Relaxed structures: MgMoPt6

In MgMoPt6, every Mg atom was replaced by Al or Zn. Each began in the structure of MgMoPt6, and the atoms and the lattice relaxed within its symmetry.

MgMoPt6 (P4/mmm), relaxed in optB86b-vdW (VASP):
{"group": "P4/mmm", "cell": {"a": 3.94, "c": 7.884}, "sites": [["Mg", "1a", 0, 0, 0], ["Mo", "1b", 0, 0, 0.5], ["Pt", "1c", 0.5, 0.5, 0], ["Pt", "1d", 0.5, 0.5, 0.5], ["Pt", "4i", 0, 0.5, 0.2566]]}

MgMoPt6 (P4/mmm), relaxed in SOGGA (VASP):
{"group": "P4/mmm", "cell": {"a": 3.899, "c": 7.798}, "sites": [["Mg", "1a", 0, 0, 0], ["Mo", "1b", 0, 0, 0.5], ["Pt", "1c", 0.5, 0.5, 0], ["Pt", "1d", 0.5, 0.5, 0.5], ["Pt", "4i", 0, 0.5, 0.2567]]}

AlMoPt6 (P4/mmm), relaxed in PBEsol (our DFT code):
{"group": "P4/mmm", "cell": {"a": 3.894, "c": 7.822}, "sites": [["Al", "1a", 0, 0, 0], ["Mo", "1b", 0, 0, 0.5], ["Pt", "1c", 0.5, 0.5, 0], ["Pt", "1d", 0.5, 0.5, 0.5], ["Pt", "4i", 0, 0.5, 0.253]]}

AlMoPt6 (P4/mmm), relaxed in SOGGA (VASP):
{"group": "P4/mmm", "cell": {"a": 3.88, "c": 7.791}, "sites": [["Al", "1a", 0, 0, 0], ["Mo", "1b", 0, 0, 0.5], ["Pt", "1c", 0.5, 0.5, 0], ["Pt", "1d", 0.5, 0.5, 0.5], ["Pt", "4i", 0, 0.5, 0.2529]]}

ZnMoPt6 (P4/mmm), relaxed in PBEsol (our DFT code):
{"group": "P4/mmm", "cell": {"a": 3.902, "c": 7.759}, "sites": [["Mo", "1b", 0, 0, 0.5], ["Pt", "1c", 0.5, 0.5, 0], ["Pt", "1d", 0.5, 0.5, 0.5], ["Pt", "4i", 0, 0.5, 0.2539], ["Zn", "1a", 0, 0, 0]]}

ZnMoPt6 (P4/mmm), relaxed in optB86b-vdW (VASP):
{"group": "P4/mmm", "cell": {"a": 3.931, "c": 7.821}, "sites": [["Mo", "1b", 0, 0, 0.5], ["Pt", "1c", 0.5, 0.5, 0], ["Pt", "1d", 0.5, 0.5, 0.5], ["Pt", "4i", 0, 0.5, 0.2542], ["Zn", "1a", 0, 0, 0]]}

ZnMoPt6 (P4/mmm), relaxed in SOGGA (VASP):
{"group": "P4/mmm", "cell": {"a": 3.886, "c": 7.73}, "sites": [["Mo", "1b", 0, 0, 0.5], ["Pt", "1c", 0.5, 0.5, 0], ["Pt", "1d", 0.5, 0.5, 0.5], ["Pt", "4i", 0, 0.5, 0.2537], ["Zn", "1a", 0, 0, 0]]}

ZnMoPt6 (P4/mmm), held on the lattice of MgMoPt6, relaxed in r2SCAN (our DFT code):
{"group": "P4/mmm", "cell": {"a": 3.933, "c": 7.867}, "sites": [["Mo", "1b", 0, 0, 0.5], ["Pt", "1c", 0.5, 0.5, 0], ["Pt", "1d", 0.5, 0.5, 0.5], ["Pt", "4i", 0, 0.5, 0.2547], ["Zn", "1a", 0, 0, 0]]}

ZnMoPt6 (P4/mmm), held on the lattice of MgMoPt6, relaxed in PBEsol (our DFT code):
{"group": "P4/mmm", "cell": {"a": 3.914, "c": 7.828}, "sites": [["Mo", "1b", 0, 0, 0.5], ["Pt", "1c", 0.5, 0.5, 0], ["Pt", "1d", 0.5, 0.5, 0.5], ["Pt", "4i", 0, 0.5, 0.2546], ["Zn", "1a", 0, 0, 0]]}

ZnMoPt6 (P4/mmm), held on the lattice of MgMoPt6, relaxed in SOGGA (VASP):
{"group": "P4/mmm", "cell": {"a": 3.898, "c": 7.798}, "sites": [["Mo", "1b", 0, 0, 0.5], ["Pt", "1c", 0.5, 0.5, 0], ["Pt", "1d", 0.5, 0.5, 0.5], ["Pt", "4i", 0, 0.5, 0.2545], ["Zn", "1a", 0, 0, 0]]}
